Relaxed structures: CaTi2Ga4

One point defect at a time was put into CaTi2Ga4: Ti vacancy; Ga interstitial. The perfect cell has 28 atoms. Its lattice was held, and the atoms relaxed.

CaTi2Ga4 (I4/mmm), relaxed in r2SCAN+rVV10:
{"group": "I4/mmm", "cell": {"a": 6.828, "c": 5.265}, "sites": [["Ca", "2a", 0, 0, 0], ["Ga", "8h", 0.199, 0.199, 0.5], ["Ti", "4d", 0, 0.5, 0.25]]}

A neutral Ti vacancy in CaTi2Ga4 (I4/mmm), 28-atom cell, relaxed in r2SCAN:
{"group": "I-42m", "cell": {"a": 9.687, "c": 10.579}, "sites": [["Ca", "8i", 0.2485, 0.2485, 0.8794], ["Ga", "16j", 0.0488, 0.2475, 0.6293], ["Ga", "16j", 0.0577, 0.2503, 0.1254], ["Ti", "2b", 0, 0, 0.5], ["Ti", "4c", 0, 0.5, 0], ["Ti", "4d", 0, 0.5, 0.25], ["Ti", "4e", 0, 0, 0.2444]]}

A neutral Ti vacancy in CaTi2Ga4 (I4/mmm), 28-atom cell, relaxed in PBEsol:
{"group": "I-42m", "cell": {"a": 9.656, "c": 10.38}, "sites": [["Ca", "8i", 0.2493, 0.2493, 0.877], ["Ga", "16j", 0.0488, 0.2474, 0.6284], ["Ga", "16j", 0.0569, 0.25, 0.1239], ["Ti", "2b", 0, 0, 0.5], ["Ti", "4c", 0, 0.5, 0], ["Ti", "4d", 0, 0.5, 0.25], ["Ti", "4e", 0, 0, 0.243]]}

A neutral Ti vacancy in CaTi2Ga4 (I4/mmm), 28-atom cell, relaxed in r2SCAN+rVV10:
{"group": "I-42m", "cell": {"a": 9.657, "c": 10.531}, "sites": [["Ca", "8i", 0.2489, 0.2489, 0.8787], ["Ga", "16j", 0.049, 0.2474, 0.6291], ["Ga", "16j", 0.0575, 0.2502, 0.1248], ["Ti", "2b", 0, 0, 0.5], ["Ti", "4c", 0, 0.5, 0], ["Ti", "4d", 0, 0.5, 0.25], ["Ti", "4e", 0, 0, 0.2431]]}

A neutral Ga interstitial in CaTi2Ga4 (I4/mmm), 28-atom cell, relaxed in r2SCAN:
29
Lattice="6.8494 0 5.2896 0 6.8494 -5.2896 -6.8494 0 5.2896" pbc="T T T"
Ga 1.543 5.392 -2.749
Ga -0.598 6.252 -1.919
Ti -0.043 3.532 -1.395
Ti -3.317 6.806 -1.395
Ga 2.04 4.798 -0.058
Ga -1.992 4.857 0.033
Ca 6.812 6.812 0.013
Ti 0.025 3.424 1.293
Ga 4.892 4.892 2.151
Ga -1.458 1.543 2.54
Ca -3.404 3.445 2.559
Ga 1.182 1.182 2.673
Ca 3.102 3.102 2.692
Ga 1.423 5.43 2.719
Ga -1.362 5.487 2.668
Ti 3.416 0.002 3.939
Ti 0.002 3.416 3.939
Ga -2.136 4.713 5.045
Ga -2.051 2.04 5.232
Ga -4.794 2.056 5.21
Ga 4.795 2.082 5.225
Ga 2.082 4.795 5.225
Ga 2.059 2.059 5.312
Ca 0.093 0.093 5.838
Ti -3.426 0.025 6.583
Ti 3.423 0.004 6.565
Ti 0.004 3.423 6.565
Ga -1.419 1.423 8.008
Ga 1.44 1.44 8.059

A neutral Ga interstitial in CaTi2Ga4 (I4/mmm), 28-atom cell, relaxed in PBEsol:
29
Lattice="6.8276 0 5.1898 0 6.8276 -5.1898 -6.8276 0 5.1898" pbc="T T T"
Ga 1.545 5.374 -2.698
Ga -0.596 6.231 -1.879
Ti -0.037 3.514 -1.371
Ti -3.313 6.791 -1.371
Ga 2.031 4.786 -0.056
Ga -1.986 4.842 0.02
Ca 6.782 6.782 0.01
Ti 0.024 3.419 1.27
Ga 4.856 4.856 2.138
Ga -1.454 1.545 2.492
Ca -3.391 3.437 2.499
Ga 1.176 1.176 2.627
Ca 3.08 3.08 2.642
Ga -1.356 5.472 2.607
Ga 1.427 5.414 2.658
Ti 3.41 0.005 3.869
Ti 0.005 3.41 3.869
Ga -2.138 4.69 4.94
Ga -4.785 2.043 5.128
Ga -2.042 2.031 5.134
Ga 4.784 2.081 5.129
Ga 2.081 4.784 5.129
Ga 2.048 2.048 5.213
Ca 0.098 0.098 5.736
Ti 3.422 0.003 6.44
Ti 0.003 3.422 6.44
Ti -3.409 0.024 6.46
Ga -1.413 1.427 7.848
Ga 1.44 1.44 7.898

A neutral Ga interstitial in CaTi2Ga4 (I4/mmm), 28-atom cell, relaxed in r2SCAN+rVV10:
29
Lattice="6.8285 0 5.2654 0 6.8285 -5.2654 -6.8285 0 5.2654" pbc="T T T"
Ga 1.539 5.375 -2.738
Ga -0.595 6.234 -1.91
Ti -0.042 3.521 -1.389
Ti -3.307 6.786 -1.389
Ga 2.035 4.783 -0.057
Ga -1.989 4.84 0.03
Ca 6.79 6.79 0.013
Ti 0.026 3.414 1.287
Ga 4.874 4.874 2.147
Ga -1.454 1.539 2.528
Ca -3.394 3.434 2.546
Ga 1.178 1.178 2.662
Ca 3.091 3.091 2.677
Ga 1.419 5.416 2.706
Ga -1.358 5.471 2.655
Ti 3.406 0.002 3.921
Ti 0.002 3.406 3.921
Ga -2.131 4.697 5.022
Ga -2.046 2.035 5.209
Ga -4.778 2.051 5.187
Ga 4.779 2.078 5.201
Ga 2.078 4.779 5.201
Ga 2.053 2.053 5.287
Ca 0.093 0.093 5.811
Ti 3.414 0.004 6.535
Ti 0.004 3.414 6.535
Ti -3.415 0.026 6.553
Ga -1.413 1.419 7.972
Ga 1.434 1.434 8.021
